Relaxed structures: FeGe

Films of FeGe with (10-10) faces were cut to different thicknesses. Each has the bulk's composition, and bare surfaces. The in-plane lattice was held at the bulk's, and all atoms relaxed.

The (10-10) surface of FeGe (P6/mmm), 7.2 Å film, spin-polarized, relaxed in PBE (GPAW):
10
Lattice="4.9693 0 0 0 4.0586 0 0 0 18.7381" pbc="T T F"
Ge 2.485 2.029 6.591
Fe 1.275 0 7.272
Fe 3.694 0 7.272
Ge 0 2.029 7.733
Fe 0 0 9.369
Ge 2.485 0 9.369
Ge 0 2.029 11.005
Fe 1.275 0 11.466
Fe 3.694 0 11.466
Ge 2.485 2.029 12.147

The (10-10) surface of FeGe (P6/mmm), 11.5 Å film, spin-polarized, relaxed in PBE (GPAW):
16
Lattice="4.9693 0 0 0 4.0586 0 0 0 23.0416" pbc="T T F"
Ge 2.485 2.029 6.56
Fe 1.279 0 7.273
Fe 3.691 0 7.273
Ge 0 2.029 7.687
Fe 0 0 9.36
Ge 2.485 0 9.383
Ge 0 2.029 10.754
Fe 1.242 0 11.521
Fe 3.727 0 11.521
Ge 2.485 2.029 12.288
Ge 0 0 13.659
Fe 2.485 0 13.682
Ge 2.485 2.029 15.354
Fe 1.206 0 15.768
Fe 3.763 0 15.768
Ge 0 2.029 16.482

The (10-10) surface of FeGe (P6/mmm), 15.8 Å film, spin-polarized, relaxed in PBE (GPAW):
22
Lattice="4.9693 0 0 0 4.0586 0 0 0 27.3452" pbc="T T F"
Ge 2.485 2.029 6.568
Fe 1.279 0 7.276
Fe 3.691 0 7.276
Ge 0 2.029 7.679
Fe 0 0 9.361
Ge 2.485 0 9.381
Ge 0 2.029 10.756
Fe 1.24 0 11.515
Fe 3.729 0 11.515
Ge 2.485 2.029 12.244
Ge 0 0 13.673
Fe 2.485 0 13.673
Ge 2.485 2.029 15.102
Fe 1.24 0 15.83
Fe 3.729 0 15.83
Ge 0 2.029 16.589
Fe 0 0 17.984
Ge 2.485 0 17.964
Ge 0 2.029 19.666
Fe 1.279 0 20.07
Fe 3.691 0 20.07
Ge 2.485 2.029 20.777
